Relaxed structures: Mo2AsS2

Films of Mo2AsS2 with (010) faces were cut to different thicknesses. Each has the bulk's composition, and bare surfaces. Indices refer to the conventional cell of the ordered crystal (P21/m). The in-plane lattice was held at the bulk's, and all atoms relaxed.

Mo2AsS2 (P21/m), relaxed in PBEsol:
{"group": "P2_1/m", "cell": {"a": 6.302, "b": 3.162, "c": 8.556, "beta": 103.65}, "sites": [["As", "2e", 0.0097, 0.25, 0.3478], ["Mo", "2e", 0.1131, 0.75, 0.1271], ["Mo", "2e", 0.3218, 0.75, 0.513], ["S", "2e", 0.2645, 0.25, 0.9781], ["S", "2e", 0.4979, 0.75, 0.2981]]}

Mo2AsS2 (P21/m), relaxed in r2SCAN+rVV10:
{"group": "P2_1/m", "cell": {"a": 6.296, "b": 3.191, "c": 8.706, "beta": 103.3}, "sites": [["As", "2e", 0.0132, 0.25, 0.3461], ["Mo", "2e", 0.1092, 0.75, 0.1233], ["Mo", "2e", 0.3231, 0.75, 0.514], ["S", "2e", 0.2674, 0.25, 0.9821], ["S", "2e", 0.4981, 0.75, 0.3006]]}

The (010) surface of Mo2AsS2 (P21/m), 4.7 Å film, relaxed in r2SCAN:
15
Lattice="8.7649 0.0464 0 -1.4905 6.1443 0 0 0 16.1644" pbc="T T F"
S 4.944 3.352 6.001
S 8.359 1.285 6.146
As 3.025 0.313 6.626
Mo 6.034 5.381 6.732
Mo 3.254 4.642 7.1
S 7.704 4.325 7.92
Mo 0.776 0.513 8.024
Mo 4.243 2.302 8.094
S 1.939 2.848 8.195
As 6.002 0.424 8.262
As 3.113 0.121 9.05
Mo 3.433 4.471 9.367
Mo 6.196 5.222 9.418
S -0.175 1.023 10.095
S 5.217 3.129 10.199

The (010) surface of Mo2AsS2 (P21/m), 4.7 Å film, relaxed in PBEsol:
15
Lattice="8.5564 0 0 -1.4875 6.1242 0 0 0 16.1644" pbc="T T F"
S 4.748 3.314 5.969
S 8.094 1.267 6.188
As 2.967 0.349 6.601
Mo 5.823 5.306 6.716
Mo 3.131 4.648 7.105
S -1.029 4.265 7.857
Mo 0.754 0.511 8.013
Mo 4.192 2.305 8.094
S 1.895 2.832 8.204
As 5.879 0.401 8.315
As 3.068 0.126 9.034
Mo 3.332 4.43 9.416
Mo 6.028 5.078 9.403
S -0.179 0.967 10.087
S 5.074 3.035 10.227

The (010) surface of Mo2AsS2 (P21/m), 4.7 Å film, relaxed in r2SCAN+rVV10:
15
Lattice="8.7094 0.0489 0 -1.4792 6.1187 0 0 0 16.1644" pbc="T T F"
S 4.907 3.331 5.993
S 8.295 1.291 6.143
As 3.001 0.322 6.616
Mo 5.994 5.355 6.73
Mo 3.233 4.635 7.102
S 7.669 4.298 7.91
Mo 0.766 0.515 8.022
Mo 4.224 2.301 8.095
S 1.919 2.845 8.198
As 5.972 0.432 8.27
As 3.094 0.126 9.044
Mo 3.416 4.457 9.379
Mo 6.164 5.187 9.416
S -0.171 1.014 10.102
S 5.188 3.099 10.208

The (010) surface of Mo2AsS2 (P21/m), 6.3 Å film, relaxed in r2SCAN:
20
Lattice="8.7649 0.0464 0 -1.4905 6.1443 0 0 0 17.7449" pbc="T T F"
S 8.296 0.866 6.135
S 5.197 3.094 6.127
As 1.582 6.147 6.492
Mo 3.266 4.347 6.782
Mo 6.149 5.078 7.03
Mo 4.032 1.996 8.035
Mo 1.018 0.579 8.081
S 1.897 3.065 8.092
As 4.212 6.159 8.099
S -0.819 4.441 8.328
S 8.094 1.75 9.417
As 3.063 0.032 9.646
S 5.378 3.126 9.653
Mo 3.242 4.194 9.71
Mo 6.256 5.611 9.664
Mo 1.126 1.113 10.715
Mo 4.008 1.844 10.962
As 5.692 0.044 11.253
S 2.078 3.097 11.618
S -1.021 5.325 11.61

The (010) surface of Mo2AsS2 (P21/m), 6.3 Å film, relaxed in PBEsol:
20
Lattice="8.5564 0 0 -1.4875 6.1242 0 0 0 17.7449" pbc="T T F"
S 5.063 2.965 6.106
S 8.015 0.778 6.193
As 1.53 6.106 6.51
Mo 3.181 4.277 6.758
Mo 5.984 4.911 7.058
Mo 0.988 0.573 8.044
Mo 3.925 1.971 8.038
S 1.798 3.04 8.091
As 4.077 6.105 8.09
S -0.773 4.427 8.377
S 7.842 1.697 9.367
As 2.992 0.02 9.655
S 5.271 3.084 9.654
Mo 3.144 4.153 9.707
Mo 6.08 5.551 9.701
Mo 1.085 1.213 10.687
Mo 3.888 1.848 10.987
As 5.539 0.018 11.235
S 2.006 3.159 11.638
S -0.946 5.346 11.551

The (010) surface of Mo2AsS2 (P21/m), 6.3 Å film, relaxed in r2SCAN+rVV10:
20
Lattice="8.7094 0.0489 0 -1.4792 6.1187 0 0 0 17.7449" pbc="T T F"
S 8.223 0.875 6.148
S 5.172 3.062 6.112
As 1.57 6.126 6.478
Mo 3.25 4.325 6.778
Mo 6.119 5.04 7.025
Mo 4.009 1.989 8.031
Mo 1.011 0.584 8.08
S 1.874 3.057 8.092
As 4.192 6.131 8.102
S -0.796 4.418 8.326
S 8.026 1.75 9.419
As 3.039 0.037 9.643
S 5.356 3.111 9.653
Mo 3.222 4.179 9.713
Mo 6.22 5.583 9.665
Mo 1.112 1.127 10.72
Mo 3.98 1.843 10.967
As 5.661 0.042 11.267
S 2.058 3.106 11.633
S -0.993 5.292 11.597

The (010) surface of Mo2AsS2 (P21/m), 7.9 Å film, relaxed in r2SCAN:
25
Lattice="8.7649 0.0464 0 -1.4905 6.1443 0 0 0 19.3267" pbc="T T F"
S 8.434 1.172 6.041
S 5.202 3.262 5.977
As 3.079 0.14 6.717
Mo 3.29 4.419 6.734
Mo 6.12 5.33 6.766
Mo 0.871 0.548 7.94
As 5.777 0.132 8.009
Mo 4.075 2.191 7.955
S 1.905 3.15 8.052
S -0.995 4.4 8.078
As 3.025 0.184 9.664
S -0.384 1.589 9.662
S 5.38 3.165 9.663
Mo 3.242 4.214 9.663
Mo 6.384 5.47 9.663
S -0.995 4.4 11.248
As 5.778 0.132 11.317
S 1.905 3.15 11.275
Mo 0.869 0.548 11.387
Mo 4.075 2.191 11.372
As 3.079 0.14 12.608
Mo 3.29 4.42 12.592
Mo 6.121 5.33 12.56
S 8.434 1.174 13.285
S 5.203 3.262 13.349

The (010) surface of Mo2AsS2 (P21/m), 7.9 Å film, relaxed in PBEsol:
25
Lattice="8.5564 0 0 -1.4875 6.1242 0 0 0 19.3267" pbc="T T F"
S 8.249 1.175 6.096
S 5.091 3.183 6.152
As 3.053 0.095 6.55
Mo 3.161 4.349 6.738
Mo 5.976 5.309 6.786
As 5.599 0.094 8.039
Mo 0.934 0.617 8.008
Mo 3.902 2.07 8.011
S 1.767 3.118 8.059
S -0.945 4.442 8.108
As 2.932 0.123 9.663
S 8.119 1.614 9.663
S 5.239 3.094 9.663
Mo 3.113 4.167 9.663
Mo 6.192 5.429 9.663
S -0.945 4.442 11.219
As 5.599 0.094 11.287
Mo 0.934 0.617 11.318
Mo 3.902 2.07 11.315
S 1.767 3.118 11.267
Mo 5.976 5.308 12.54
Mo 3.16 4.349 12.588
As 3.052 0.095 12.775
S 8.249 1.174 13.231
S 5.091 3.183 13.175

The (010) surface of Mo2AsS2 (P21/m), 7.9 Å film, relaxed in r2SCAN+rVV10:
25
Lattice="8.7094 0.0489 0 -1.4792 6.1187 0 0 0 19.3267" pbc="T T F"
S 5.19 3.241 6.039
S 8.394 1.206 6.057
As 3.069 0.126 6.621
Mo 3.256 4.386 6.726
Mo 6.1 5.336 6.768
As 5.725 0.12 8.021
Mo 0.898 0.567 7.96
Mo 4.024 2.143 7.975
S 1.864 3.14 8.051
S -0.972 4.393 8.083
As 2.986 0.173 9.662
S 8.313 1.648 9.664
S 5.348 3.134 9.663
Mo 3.209 4.193 9.663
Mo 6.346 5.457 9.663
S -0.972 4.393 11.244
As 5.724 0.121 11.305
S 1.864 3.14 11.275
Mo 0.899 0.567 11.364
Mo 4.023 2.143 11.35
Mo 3.254 4.386 12.6
Mo 6.1 5.338 12.558
As 3.073 0.129 12.707
S 8.397 1.204 13.271
S 5.189 3.243 13.287

The (010) surface of Mo2AsS2 (P21/m), 9.5 Å film, relaxed in r2SCAN:
30
Lattice="8.7649 0.0464 0 -1.4905 6.1443 0 0 0 20.9073" pbc="T T F"
S 5.22 3.182 5.949
S 8.406 1.012 6.022
As 3.093 0.065 6.66
Mo 3.295 4.362 6.722
Mo 6.138 5.191 6.819
Mo 4.127 2.133 7.937
As 5.786 0.053 8.044
Mo 0.86 0.48 7.964
S 1.937 3.06 8.032
S -0.977 4.346 8.183
As 3.028 0.129 9.496
S 8.265 1.625 9.545
Mo 3.276 4.191 9.621
S 5.376 3.083 9.696
Mo 6.333 5.464 9.7
Mo 0.941 0.727 11.207
S 1.898 3.108 11.212
Mo 3.999 1.999 11.286
S -0.99 4.566 11.363
As 4.247 6.061 11.411
S 8.251 1.845 12.724
S 5.337 3.131 12.875
Mo 6.415 5.711 12.944
As 1.488 6.138 12.863
Mo 3.148 4.058 12.97
Mo 1.137 1 14.088
Mo 3.979 1.829 14.185
As 4.182 6.126 14.247
S -1.132 5.179 14.885
S 2.054 3.009 14.958

The (010) surface of Mo2AsS2 (P21/m), 9.5 Å film, relaxed in PBEsol:
30
Lattice="8.5564 0 0 -1.4875 6.1242 0 0 0 20.9073" pbc="T T F"
S 8.221 1.044 6.128
S 5.119 3.086 6.14
As 1.573 6.123 6.531
Mo 3.18 4.267 6.747
Mo 6.006 5.175 6.848
As 5.608 0.023 8.034
Mo 3.924 1.991 8.003
Mo 0.95 0.551 8.057
S 1.786 3.039 8.073
S -0.894 4.381 8.196
As 2.96 0.072 9.62
S 8.026 1.584 9.576
Mo 3.165 4.15 9.641
S 5.251 3.028 9.65
Mo 6.146 5.391 9.694
Mo 0.923 0.733 11.213
Mo 3.904 1.974 11.267
S 1.818 3.096 11.257
S -0.957 4.54 11.331
As 4.108 6.052 11.287
S 7.963 1.744 12.711
S 5.283 3.085 12.834
Mo 3.145 4.133 12.904
Mo 6.119 5.573 12.85
As 1.461 6.101 12.874
Mo 1.063 0.949 14.059
Mo 3.889 1.858 14.161
As 5.496 0.002 14.376
S 1.949 3.038 14.767
S -1.152 5.08 14.78

The (010) surface of Mo2AsS2 (P21/m), 9.5 Å film, relaxed in r2SCAN+rVV10:
30
Lattice="8.7094 0.0489 0 -1.4792 6.1187 0 0 0 20.9073" pbc="T T F"
S 5.213 3.161 6.001
S 8.366 1.064 6.053
As 3.08 0.048 6.584
Mo 3.27 4.328 6.725
Mo 6.12 5.204 6.817
As 5.738 0.054 8.04
Mo 0.888 0.503 7.986
Mo 4.067 2.09 7.951
S 1.89 3.062 8.043
S -0.946 4.337 8.175
As 3.003 0.125 9.535
S 8.207 1.635 9.557
Mo 3.251 4.176 9.628
S 5.35 3.063 9.675
Mo 6.296 5.445 9.692
Mo 0.934 0.723 11.215
S 1.881 3.105 11.232
Mo 3.979 1.992 11.28
S -0.977 4.533 11.35
As 4.227 6.042 11.373
S 8.176 1.83 12.733
S 5.34 3.105 12.864
Mo 6.342 5.665 12.921
As 1.493 6.113 12.868
Mo 3.163 4.077 12.957
Mo 1.111 0.964 14.09
Mo 3.961 1.84 14.183
As 4.15 6.119 14.324
S 2.017 3.006 14.906
S -1.136 5.104 14.855
